Relaxed structures: RbCuO2

Films of RbCuO2 with (100) faces were cut to different thicknesses. Each has the bulk's composition, and bare surfaces. Indices refer to the conventional cell of the ordered crystal (C2/c). The in-plane lattice was held at the bulk's, and all atoms relaxed.

RbCuO2 (C2/c), relaxed in r2SCAN (VASP):
{"group": "C2/c", "cell": {"a": 6.708, "b": 9.25, "c": 5.302, "beta": 106.4}, "sites": [["Cu", "4a", 0, 0, 0], ["O", "8f", 0.1885, 0.0363, 0.8174], ["Rb", "4e", 0, 0.3446, 0.75]]}

RbCuO2 (C2/c), relaxed in PBEsol (VASP):
{"group": "C2/c", "cell": {"a": 6.653, "b": 9.219, "c": 5.295, "beta": 106.64}, "sites": [["Cu", "4a", 0, 0, 0], ["O", "8f", 0.1897, 0.038, 0.8183], ["Rb", "4e", 0, 0.3447, 0.75]]}

The (100) surface of RbCuO2 (C2/c), 6.4 Å film, relaxed in r2SCAN (VASP):
16
Lattice="9.2484 0 0 0 5.3021 0 0 0 18.6058" pbc="T T F"
Rb 2.3 1.22 7.061
Rb 6.948 3.871 7.061
O 4.624 2.546 8.038
O 4.624 5.197 8.038
O 0 2.546 8.086
O 0 5.197 8.086
Cu 4.702 1.22 9.279
Cu 9.171 1.22 9.327
Cu 0.077 3.871 9.327
Cu 4.547 3.871 9.279
O 4.624 2.546 10.52
O 4.624 5.197 10.52
O 0 2.546 10.568
O 0 5.197 10.568
Rb 2.324 1.22 11.545
Rb 6.925 3.871 11.545

The (100) surface of RbCuO2 (C2/c), 6.4 Å film, relaxed in PBEsol (VASP):
16
Lattice="9.2187 0 0 0 5.2954 0 0 0 18.6058" pbc="T T F"
Rb 2.303 1.219 7.098
Rb 6.916 3.867 7.098
O 0.002 2.546 8.065
O 4.611 2.54 8.059
O 4.608 5.188 8.059
O 9.217 5.193 8.065
Cu 4.691 1.216 9.3
Cu 9.137 1.222 9.306
Cu 0.082 3.869 9.306
Cu 4.528 3.864 9.3
O 0.002 2.545 10.547
O 4.611 2.54 10.541
O 4.608 5.188 10.541
O 9.217 5.193 10.547
Rb 2.306 1.219 11.508
Rb 6.912 3.867 11.508

The (100) surface of RbCuO2 (C2/c), 9.6 Å film, relaxed in r2SCAN (VASP):
24
Lattice="9.2484 0 0 0 5.3021 0 0 0 21.7929" pbc="T T F"
O 4.261 0.264 6.619
O 4.988 2.915 6.619
Rb 1.655 0.316 7.762
Cu 4.636 1.587 7.808
Rb 7.593 2.967 7.762
Cu 4.612 4.238 7.808
O 4.195 0.263 9.018
O 5.053 2.914 9.018
O 0.296 2.066 9.669
O 8.953 4.717 9.669
Cu 0 0.743 10.896
Rb 3.213 2.069 10.896
Cu 0 3.394 10.896
Rb 6.035 4.72 10.896
O 0.296 2.072 12.124
O 8.953 4.723 12.124
O 5.053 1.223 12.775
O 4.195 3.874 12.775
Rb 7.593 1.17 14.031
Cu 4.636 2.551 13.985
Rb 1.655 3.821 14.031
Cu 4.612 5.202 13.985
O 4.988 1.223 15.174
O 4.261 3.874 15.174

The (100) surface of RbCuO2 (C2/c), 9.6 Å film, relaxed in PBEsol (VASP):
24
Lattice="9.2187 0 0 0 5.2954 0 0 0 21.7929" pbc="T T F"
O 4.225 0.275 6.638
O 4.994 2.923 6.638
Rb 1.654 0.317 7.807
Cu 4.62 1.596 7.822
Rb 7.565 2.965 7.807
Cu 4.599 4.244 7.822
O 4.173 0.275 9.03
O 5.046 2.923 9.03
O 0.316 2.063 9.672
O 8.903 4.711 9.672
Cu 0 0.742 10.896
Rb 3.215 2.066 10.896
Cu 0 3.39 10.896
Rb 6.004 4.714 10.896
O 0.316 2.069 12.121
O 8.903 4.717 12.121
O 5.046 1.21 12.763
O 4.173 3.858 12.763
Rb 7.565 1.168 13.986
Cu 4.62 2.536 13.971
Rb 1.654 3.815 13.986
Cu 4.599 5.184 13.971
O 4.994 1.209 15.155
O 4.225 3.857 15.155

The (100) surface of RbCuO2 (C2/c), 12.7 Å film, relaxed in r2SCAN (VASP):
32
Lattice="9.2484 0 0 0 5.3021 0 0 0 24.9801" pbc="T T F"
O 4.372 0.224 6.898
O 4.877 2.875 6.898
Rb 1.714 0.402 7.529
Rb 7.534 3.053 7.529
Cu 4.649 1.546 8.111
Cu 4.599 4.197 8.111
O 0.318 2.144 9.248
O 8.93 4.795 9.248
O 4.214 0.225 9.316
O 5.034 2.876 9.316
Cu 9.235 0.823 10.466
Cu 0.013 3.474 10.466
Rb 3.221 1.972 11.195
Rb 6.028 4.623 11.195
O 0.291 2.148 11.688
O 8.958 4.799 11.688
O 4.915 1.036 13.292
O 4.334 3.687 13.292
Rb 7.845 1.212 13.785
Rb 1.403 3.863 13.785
Cu 4.611 2.362 14.514
Cu 4.637 5.013 14.514
O 0.41 0.308 15.664
O 4.942 1.04 15.732
O 8.838 2.959 15.664
O 4.306 3.691 15.732
Cu 0.025 1.638 16.87
Cu 9.223 4.289 16.87
Rb 2.91 0.131 17.451
Rb 6.338 2.782 17.451
O 0.253 0.309 18.082
O 8.996 2.96 18.082

The (100) surface of RbCuO2 (C2/c), 12.7 Å film, relaxed in PBEsol (VASP):
32
Lattice="9.2187 0 0 0 5.2954 0 0 0 24.9801" pbc="T T F"
O 4.321 0.234 6.895
O 4.898 2.882 6.895
Rb 1.703 0.385 7.615
Rb 7.516 3.033 7.615
Cu 4.632 1.554 8.101
Cu 4.586 4.202 8.101
O 4.184 0.235 9.305
O 0.33 2.119 9.304
O 5.034 2.882 9.305
O 8.889 4.767 9.304
Cu 9.207 0.799 10.52
Cu 0.012 3.446 10.52
Rb 3.215 1.981 11.166
Rb 6.004 4.629 11.166
O 0.313 2.123 11.738
O 8.906 4.77 11.738
O 4.922 1.057 13.242
O 4.296 3.705 13.242
Rb 7.824 1.199 13.814
Rb 1.394 3.847 13.814
Cu 4.598 2.381 14.46
Cu 4.621 5.029 14.46
O 0.425 0.298 15.676
O 4.939 1.061 15.676
O 8.794 2.945 15.676
O 4.279 3.709 15.676
Cu 0.023 1.626 16.879
Cu 9.196 4.274 16.879
Rb 2.906 0.147 17.365
Rb 6.312 2.795 17.365
O 0.289 0.299 18.085
O 8.93 2.946 18.085

The (100) surface of RbCuO2 (C2/c), 15.9 Å film, relaxed in r2SCAN (VASP):
40
Lattice="9.2484 0 0 0 5.3021 0 0 0 28.1672" pbc="T T F"
O 4.288 0.239 6.665
O 4.96 2.89 6.665
Rb 1.664 0.302 7.673
Rb 7.584 2.953 7.673
Cu 4.638 1.562 7.86
Cu 4.61 4.213 7.86
O 4.193 0.239 9.069
O 5.056 2.89 9.069
O 0.315 2.056 9.518
O 8.934 4.707 9.518
Cu 9.245 0.734 10.742
Cu 0.004 3.385 10.742
Rb 3.184 2.053 10.927
Rb 6.064 4.704 10.927
O 0.296 2.061 11.965
O 8.952 4.712 11.965
O 4.987 1.116 12.879
O 4.262 3.767 12.879
Rb 7.842 1.115 14.084
Cu 4.624 2.441 14.084
Rb 1.407 3.766 14.084
Cu 4.624 5.092 14.084
O 4.987 1.114 15.288
O 4.262 3.765 15.288
O 0.296 0.17 16.202
O 8.952 2.821 16.202
Rb 3.184 0.177 17.24
Rb 6.064 2.828 17.24
Cu 9.245 1.497 17.425
Cu 0.004 4.148 17.425
O 0.315 0.174 18.649
O 8.934 2.825 18.649
O 4.193 1.992 19.098
O 5.056 4.643 19.098
Cu 4.638 0.668 20.307
Cu 4.61 3.32 20.307
Rb 1.664 1.929 20.494
Rb 7.584 4.58 20.494
O 4.288 1.991 21.502
O 4.96 4.642 21.502

The (100) surface of RbCuO2 (C2/c), 15.9 Å film, relaxed in PBEsol (VASP):
40
Lattice="9.2187 0 0 0 5.2954 0 0 0 28.1672" pbc="T T F"
O 4.251 0.245 6.719
O 4.968 2.893 6.719
Rb 1.665 0.286 7.756
Rb 7.554 2.934 7.756
Cu 4.621 1.566 7.91
Cu 4.598 4.214 7.91
O 4.171 0.245 9.116
O 5.048 2.892 9.116
O 0.328 2.027 9.559
O 8.89 4.674 9.559
Cu 9.216 0.706 10.781
Cu 0.002 3.353 10.781
Rb 3.179 2.044 10.956
Rb 6.039 4.691 10.956
O 0.318 2.032 12
O 8.9 4.679 12
O 4.987 1.114 12.883
O 4.232 3.762 12.883
Rb 7.812 1.114 14.084
Cu 4.609 2.438 14.084
Rb 1.407 3.761 14.084
Cu 4.609 5.085 14.084
O 4.987 1.113 15.285
O 4.232 3.761 15.285
O 0.318 0.196 16.167
O 8.9 2.843 16.167
Rb 3.179 0.184 17.212
Rb 6.039 2.832 17.212
Cu 9.216 1.522 17.386
Cu 0.002 4.169 17.386
O 0.328 0.201 18.608
O 8.89 2.848 18.608
O 4.171 1.983 19.051
O 5.048 4.63 19.051
Cu 4.621 0.661 20.258
Cu 4.598 3.309 20.258
Rb 1.665 1.941 20.412
Rb 7.554 4.589 20.412
O 4.251 1.982 21.449
O 4.968 4.63 21.449
